Relaxed structures: ZrGe2Si3N8

One point defect at a time was put into ZrGe2Si3N8: N vacancy (site 1 of 8); N vacancy (site 7 of 8); N vacancy (site 8 of 8). The perfect cell has 42 atoms. Its lattice was held, and the atoms relaxed.

A neutral N vacancy (site 1 of 8) in ZrGe2Si3N8 (Pm), 42-atom cell, spin-polarized, relaxed in PBEsol:
41
Lattice="-4.0393 0 -6.8876 4.0673 0 -6.9034 0 -9.1186 0" pbc="T T T"
N 1.242 -6.072 -11.674
N 1.242 -3.047 -11.674
N 1.18 0 -11.369
N -1.104 -7.584 -11.31
N -1.048 -4.559 -11.347
N -1.104 -1.535 -11.31
Si -0.287 -6.082 -10.905
Si -0.287 -3.037 -10.905
Si -0.428 0 -10.685
N 0.018 -6.131 -9.207
N 0.018 -2.987 -9.207
N 2.716 -7.567 -9.055
N 2.688 -4.559 -9.105
N 2.716 -1.552 -9.055
Ge 1.741 0 -8.579
Ge 1.763 -6.079 -8.545
Ge 1.763 -3.039 -8.545
Si -1.498 0 -8.368
Si -1.443 -6.093 -8.23
Si -1.443 -3.025 -8.23
N -1.445 -7.647 -7.389
N -1.435 -4.559 -7.357
N -1.445 -1.471 -7.389
N 1.603 -6.075 -6.692
N 1.603 -3.043 -6.692
N 1.683 0 -6.673
Ge 1.546 -7.6 -5.652
Ge 1.584 -4.559 -5.651
Ge 1.546 -1.519 -5.652
Zr -1.796 -7.648 -5.305
Zr -1.665 -4.559 -5.3
Zr -1.796 -1.47 -5.305
N 0.086 -7.576 -4.531
N 0.182 -4.559 -4.483
N 0.086 -1.543 -4.531
Si 0.273 -7.579 -2.806
Si 0.321 -4.559 -2.77
Si 0.273 -1.54 -2.806
N 1.096 -6.08 -2.27
N 1.096 -3.038 -2.27
N 0.981 0 -2.292

A neutral N vacancy (site 7 of 8) in ZrGe2Si3N8 (Pm), 42-atom cell, relaxed in PBEsol:
41
Lattice="-4.0393 0 -6.8876 4.0673 0 -6.9034 0 -9.1186 0" pbc="T T T"
N 1.175 -9.053 -11.695
N 1.175 -6.145 -11.695
N 1.216 -3.04 -11.59
N -1.122 -4.488 -11.378
N -1.122 -1.591 -11.378
Si -0.353 -5.974 -10.947
Si -0.332 -3.04 -10.881
Si -0.353 -0.105 -10.947
N -0.061 -9.106 -9.238
N 2.644 -7.599 -9.215
N -0.061 -6.092 -9.238
N 2.634 -4.564 -9.157
N -0.044 -3.04 -9.19
N 2.634 -1.515 -9.157
Ge 1.719 -9.102 -8.563
Ge 1.719 -6.096 -8.563
Ge 1.711 -3.04 -8.583
Si -1.472 -9.113 -8.176
Si -1.472 -6.085 -8.176
Si -1.477 -3.04 -8.187
N -1.452 -7.599 -7.282
N -1.467 -4.558 -7.306
N -1.467 -1.521 -7.306
N 1.683 -9.07 -6.697
N 1.683 -6.128 -6.697
N 1.551 -3.04 -6.73
Ge 1.532 -4.58 -5.703
Ge 1.532 -1.499 -5.703
Ge 1.938 -7.599 -5.44
Zr -1.761 -4.568 -5.257
Zr -1.761 -1.511 -5.257
Zr -1.587 -7.599 -5.195
N 0.353 -7.599 -4.458
N 0.13 -4.596 -4.502
N 0.13 -1.483 -4.502
Si 0.286 -4.564 -2.779
Si 0.286 -1.515 -2.779
Si 0.32 -7.599 -2.747
N 1.058 -6.073 -2.202
N 1.054 -3.04 -2.242
N 1.058 -0.006 -2.202

A neutral N vacancy (site 8 of 8) in ZrGe2Si3N8 (Pm), 42-atom cell, spin-polarized, relaxed in PBEsol:
41
Lattice="-4.0393 0 -6.8876 4.0673 0 -6.9034 0 -9.1186 0" pbc="T T T"
N 1.23 -6.073 -11.609
N 1.23 -3.046 -11.609
N 1.241 0 -11.585
N -1.07 -7.61 -11.367
N -1.082 -4.559 -11.372
N -1.07 -1.508 -11.367
Si -0.321 -6.077 -10.903
Si -0.321 -3.042 -10.903
Si -0.309 0 -10.88
N 2.667 -7.587 -9.181
N -0.028 -6.083 -9.202
N -0.028 -3.035 -9.202
N 2.667 -1.532 -9.181
N -0.045 0 -9.179
N 2.67 -4.559 -9.108
Ge 1.726 -6.084 -8.569
Ge 1.726 -3.035 -8.569
Ge 1.736 0 -8.575
Si -1.455 -6.081 -8.19
Si -1.455 -3.038 -8.19
Si -1.477 0 -8.183
N -1.471 -7.602 -7.301
N -1.465 -4.559 -7.315
N -1.471 -1.516 -7.301
N 1.598 -6.114 -6.711
N 1.598 -3.005 -6.711
Ge 1.561 -7.706 -5.692
Ge 1.552 -4.559 -5.68
Ge 1.561 -1.413 -5.692
Zr -1.718 -4.559 -5.263
Zr -1.721 -7.595 -5.241
Zr -1.721 -1.523 -5.241
N 0.166 -7.59 -4.495
N 0.157 -4.559 -4.487
N 0.166 -1.529 -4.495
Si 0.319 -7.595 -2.779
Si 0.305 -4.559 -2.768
Si 0.319 -1.524 -2.779
N 1.085 -6.08 -2.241
N 1.085 -3.038 -2.241
N 1.068 0 -2.236
